Relaxed structures: InSb

Films of InSb with (110) faces were cut to different thicknesses. Each has the bulk's composition, and bare surfaces. The in-plane lattice was held at the bulk's, and all atoms relaxed.

The (110) surface of InSb (F-43m), 18.8 Å film, relaxed in PBE (VASP):
16
Lattice="6.636 0 0 0 4.6924 0 0 0 29.4232" pbc="T T F"
Sb 5.099 0 6.209
In 3.718 2.346 7.068
In 6.515 0 8.722
Sb 1.547 2.346 8.905
Sb 4.912 0 11.141
In 3.245 2.346 11.245
In 6.561 0 13.493
Sb 1.582 2.346 13.578
Sb 4.9 0 15.845
In 3.243 2.346 15.93
In 6.563 0 18.179
Sb 1.594 2.346 18.282
Sb 4.865 0 20.518
In 3.197 2.346 20.701
In 0.4 0 22.356
Sb 1.781 2.346 23.214
